Sm4Co3Ga16 (P4/mmm)

The starting structure is Materials Project mp-570441.

Method
VASP relaxed the atoms and the lattice in PBE, with PBE PAW potentials (Co, Ga_d, Sm_3), a 520 eV cutoff, Gaussian smearing of 0.1 eV and 4×4×3 k-points along the computed cell's own vectors. The spins are collinear and spin–orbit coupling is left out, so no moment has an orbital part. An atom's moment is the part within a sphere round it, so the atoms' moments needn't add up to the cell's.

Computing times, on virtual CPUs of a shared Intel Xeon server
Method | k-points | Work | Runs | Total CPU time
PBE (VASP) | 4×4×3 | 1 cell of 23 atoms, relaxed | 4 | 4.5 h
A total includes any relaxation, mostly from another method's geometry, and further runs for band edges, spin states, other properties or references, whose cells and meshes can differ.

The 4f electrons of Sm are frozen in the core, as in Sm³⁺, so no computed moment includes theirs. By Hund's rules the free ion has 0.71 μB, from spin and orbit together, and a crystal's field can lower that. The PBE formation energy is against the pure elements, each relaxed by the same method, and has no fitted corrections. In a test on known compounds, such values lay typically 0.05 eV per atom from measured enthalpies, and over 0.18 in one case of ten. It doesn't show whether the crystal is stable against other compounds.

Structure
The crystal is tetragonal (P4/mmm). Its 23-atom cell in fractional coordinates:
a, b, c = 6.083, 6.083, 11.265 Å; α, β, γ = 90°, 90°, 90°
Co 0 0.5 0.5
Co 0 0 0
Co 0.5 0 0.5
Ga 0 0 0.7819
Ga 0.2802 0.2802 0
Ga 0.5 0.5 0.8065
Ga 0.7198 0.2802 0
Ga 0.5 0.5 0.1935
Ga 0.7198 0.7198 0
Ga 0 0 0.2181
Ga 0.751 0.751 0.6136
Ga 0.751 0.249 0.3864
Ga 0.249 0.249 0.6136
Ga 0.249 0.751 0.3864
Ga 0.2802 0.7198 0
Ga 0.751 0.751 0.3864
Ga 0.751 0.249 0.6136
Ga 0.249 0.249 0.3864
Ga 0.249 0.751 0.6136
Sm 0.5 0 0.804
Sm 0 0.5 0.196
Sm 0 0.5 0.804
Sm 0.5 0 0.196

Spin moments in μB, without the 4f electrons of Sm, in the same order of atoms:
PBE: 0.00 0.00 0.00 0.00 0.00 0.00 0.00 0.00 0.00 0.00 0.00 0.00 0.00 0.00 0.00 0.00 0.00 0.00 0.00 0.00 0.00 0.00 0.00

Results
Net spin moment of the 23-atom cell, without the 4f electrons of Sm: PBE gives 0.00 μB
Formation energy: PBE gives −0.509 eV/atom
Volume: PBE gives 18.12 Å³ per atom

In PBE the state given has no atom with a moment of 0.1 μB or more, and no gap or one of under 0.1 eV. Its spins started with sizes of 2.5 μB on Co. The crystal was first relaxed from a start with parallel spins, and two other patterns of signs were then tried at that geometry. Both ended with much the same moments as the first. An order that wasn't tried may lie lower. The relaxation kept the symmetry of the atoms and their starting spins. Any distortions of under 0.02 Å were then averaged out.

Experiment
The measured lattice constant a is 6.062 Å (Jia et al., 2007; one of 2 reports), while PBE gives 6.083 Å. The measured lattice constant c is 11.1495 Å (Jia et al., 2007; one of 2 reports), while PBE gives 11.265 Å.